Relaxed structures: InAlS3

A uniaxial stress strained InAlS3 along [010]. Positive strain is tensile. Indices refer to the conventional cell of the ordered crystal (Cm). The atoms and the rest of the lattice relaxed, so that the only stress is the imposed one.

InAlS3 (Cm), relaxed in PBE+D3(BJ) (VASP):
{"group": "Cm", "cell": {"a": 6.302, "b": 3.675, "c": 8.937, "beta": 90.72}, "sites": [["Al", "2a", 0.3184, 0, 0.2033], ["In", "2a", 0.1502, 0.5, 0.8063], ["S", "2a", 0.058, 0, 0.0137], ["S", "2a", 0.1559, 0.5, 0.3182], ["S", "2a", 0.3175, 0, 0.6585]]}

InAlS3 (Cm), relaxed in revPBE+D3(BJ) (CP2K):
{"group": "Cm", "cell": {"a": 6.241, "b": 3.636, "c": 8.721, "beta": 90.03}, "sites": [["Al", "2a", 0.3254, 0, 0.204], ["In", "2a", 0.1488, 0.5, 0.8037], ["S", "2a", 0.0471, 0, 0.0178], ["S", "2a", 0.1608, 0.5, 0.3244], ["S", "2a", 0.3178, 0, 0.6501]]}

InAlS3 (Cm), -1% uniaxial strain along [010], relaxed in PBE+D3(BJ) (VASP):
{"group": "Cm", "cell": {"a": 6.313, "b": 3.638, "c": 8.952, "beta": 90.09}, "sites": [["Al", "2a", 0.1778, 0.5, 0.7984], ["In", "2a", 0.353, 0, 0.1937], ["S", "2a", 0.1817, 0.5, 0.3417], ["S", "2a", 0.3429, 0, 0.6819], ["S", "2a", 0.4447, 0.5, 0.9844]]}

InAlS3 (Cm), -1% uniaxial strain along [010], relaxed in revPBE+D3(BJ) (CP2K):
{"group": "Cm", "cell": {"a": 6.255, "b": 3.599, "c": 8.741, "beta": 90.38}, "sites": [["Al", "2a", 0.173, 0.5, 0.2031], ["In", "2a", 0.3526, 0, 0.8037], ["S", "2a", 0.1804, 0.5, 0.6498], ["S", "2a", 0.3396, 0, 0.3246], ["S", "2a", 0.4544, 0.5, 0.0188]]}

InAlS3 (Cm), -2% uniaxial strain along [010], relaxed in PBE+D3(BJ) (VASP):
{"group": "Cm", "cell": {"a": 6.327, "b": 3.602, "c": 8.97, "beta": 90.4}, "sites": [["Al", "2a", 0.1747, 0.5, 0.2004], ["In", "2a", 0.3557, 0, 0.8063], ["S", "2a", 0.1809, 0.5, 0.658], ["S", "2a", 0.3421, 0, 0.3181], ["S", "2a", 0.4465, 0.5, 0.0171]]}

InAlS3 (Cm), -2% uniaxial strain along [010], relaxed in revPBE+D3(BJ) (CP2K):
{"group": "Cm", "cell": {"a": 6.269, "b": 3.563, "c": 8.76, "beta": 90.74}, "sites": [["Al", "2a", 0.1716, 0.5, 0.2024], ["In", "2a", 0.354, 0, 0.8036], ["S", "2a", 0.1787, 0.5, 0.6494], ["S", "2a", 0.3401, 0, 0.3248], ["S", "2a", 0.4555, 0.5, 0.0197]]}

InAlS3 (Cm), -3% uniaxial strain along [010], relaxed in PBE+D3(BJ) (VASP):
{"group": "Cm", "cell": {"a": 6.341, "b": 3.565, "c": 8.985, "beta": 90.98}, "sites": [["Al", "2a", 0.1722, 0.5, 0.1994], ["In", "2a", 0.358, 0, 0.8062], ["S", "2a", 0.1794, 0.5, 0.6576], ["S", "2a", 0.342, 0, 0.3183], ["S", "2a", 0.4484, 0.5, 0.0185]]}

InAlS3 (Cm), -3% uniaxial strain along [010], relaxed in revPBE+D3(BJ) (CP2K):
{"group": "Cm", "cell": {"a": 6.283, "b": 3.527, "c": 8.78, "beta": 91.15}, "sites": [["Al", "2a", 0.17, 0.5, 0.2017], ["In", "2a", 0.3556, 0, 0.8035], ["S", "2a", 0.177, 0.5, 0.649], ["S", "2a", 0.3405, 0, 0.325], ["S", "2a", 0.4568, 0.5, 0.0207]]}

InAlS3 (Cm), -3% uniaxial strain along [010], other dimensions held, relaxed in PBE+D3(BJ) (VASP):
{"group": "Cm", "cell": {"a": 6.302, "b": 3.565, "c": 8.938, "beta": 90.68}, "sites": [["Al", "2a", 0.1673, 0.5, 0.7998], ["In", "2a", 0.3607, 0, 0.1941], ["S", "2a", 0.1894, 0.5, 0.344], ["S", "2a", 0.3323, 0, 0.6801], ["S", "2a", 0.4503, 0.5, 0.982]]}

InAlS3 (Cm), -3% uniaxial strain along [010], other dimensions held, relaxed in revPBE+D3(BJ) (CP2K):
{"group": "Cm", "cell": {"a": 6.241, "b": 3.527, "c": 8.721, "beta": 90.02}, "sites": [["Al", "2a", 0.1678, 0.5, 0.7976], ["In", "2a", 0.3546, 0, 0.1965], ["S", "2a", 0.1819, 0.5, 0.3525], ["S", "2a", 0.3348, 0, 0.6735], ["S", "2a", 0.4609, 0.5, 0.9798]]}
